Relaxed structures: Ni5Si

In Ni5Si, one Ni atom in 30 (next to 9 Ni and 3 Si) was replaced by Mn or Ag. All runs used one cell of 36 atoms, in which the atoms and the lattice relaxed.

Mn substituting for Ni (next to 9 Ni and 3 Si) in Ni5Si (P-62m), 1 in 30, spin-polarized, relaxed in PBEsol:
{"group": "P-6", "cell": {"a": 7.365, "c": 7.977}, "sites": [["Mn", "1c", "1/3", "2/3", 0], ["Ni", "1a", 0, 0, 0], ["Ni", "1b", 0, 0, 0.5], ["Ni", "1d", "1/3", "2/3", 0.5], ["Ni", "1e", "2/3", "1/3", 0], ["Ni", "1f", "2/3", "1/3", 0.5], ["Ni", "3j", 0.0056, 0.3382, 0], ["Ni", "3k", 0.0011, 0.3341, 0.5], ["Ni", "6l", 0.1099, 0.5572, 0.2493], ["Ni", "6l", 0.111, 0.8887, 0.2502], ["Ni", "6l", 0.4442, 0.2212, 0.2503], ["Si", "3j", 0.3335, 0.3232, 0], ["Si", "3k", 0.3329, 0.3318, 0.5]]}

Mn substituting for Ni (next to 9 Ni and 3 Si) in Ni5Si (P-62m), 1 in 30, spin-polarized, relaxed in r2SCAN (doubtful):
{"group": "P-6", "cell": {"a": 7.386, "c": 8.02}, "sites": [["Mn", "1a", 0, 0, 0], ["Ni", "1b", 0, 0, 0.5], ["Ni", "1c", "1/3", "2/3", 0], ["Ni", "1d", "1/3", "2/3", 0.5], ["Ni", "1e", "2/3", "1/3", 0], ["Ni", "1f", "2/3", "1/3", 0.5], ["Ni", "3j", 0.0001, 0.3281, 0], ["Ni", "3k", 0.3335, 0.0014, 0.5], ["Ni", "6l", 0.1091, 0.8844, 0.2509], ["Ni", "6l", 0.1108, 0.5544, 0.2507], ["Ni", "6l", 0.4439, 0.2224, 0.2498], ["Si", "3j", 0.0005, 0.6541, 0], ["Si", "3k", 0.3362, 0.3358, 0.5]]}

Ag substituting for Ni (next to 9 Ni and 3 Si) in Ni5Si (P-62m), 1 in 30, relaxed in PBEsol:
{"group": "P-6", "cell": {"a": 7.396, "c": 8.01}, "sites": [["Ag", "1a", 0, 0, 0], ["Ni", "1b", 0, 0, 0.5], ["Ni", "1c", "1/3", "2/3", 0], ["Ni", "1d", "1/3", "2/3", 0.5], ["Ni", "1e", "2/3", "1/3", 0], ["Ni", "1f", "2/3", "1/3", 0.5], ["Ni", "3j", 0.0011, 0.3378, 0], ["Ni", "3k", 0.336, 0.0031, 0.5], ["Ni", "6l", 0.1115, 0.5545, 0.2515], ["Ni", "6l", 0.1121, 0.8841, 0.2571], ["Ni", "6l", 0.444, 0.2226, 0.2491], ["Si", "3j", 0.0004, 0.6524, 0], ["Si", "3k", 0.336, 0.3348, 0.5]]}

Ag substituting for Ni (next to 9 Ni and 3 Si) in Ni5Si (P-62m), 1 in 30, relaxed in r2SCAN:
{"group": "P-6", "cell": {"a": 7.405, "c": 8.027}, "sites": [["Ag", "1c", "1/3", "2/3", 0], ["Ni", "1a", 0, 0, 0], ["Ni", "1b", 0, 0, 0.5], ["Ni", "1d", "1/3", "2/3", 0.5], ["Ni", "1e", "2/3", "1/3", 0], ["Ni", "1f", "2/3", "1/3", 0.5], ["Ni", "3j", 0.3344, 0.3301, 0], ["Ni", "3k", 0.0007, 0.67, 0.5], ["Ni", "6l", 0.1048, 0.55, 0.2574], ["Ni", "6l", 0.1105, 0.2229, 0.2491], ["Ni", "6l", 0.4446, 0.2235, 0.2516], ["Si", "3j", 0.3338, 0.0157, 0], ["Si", "3k", 0.3321, 0.0017, 0.5]]}
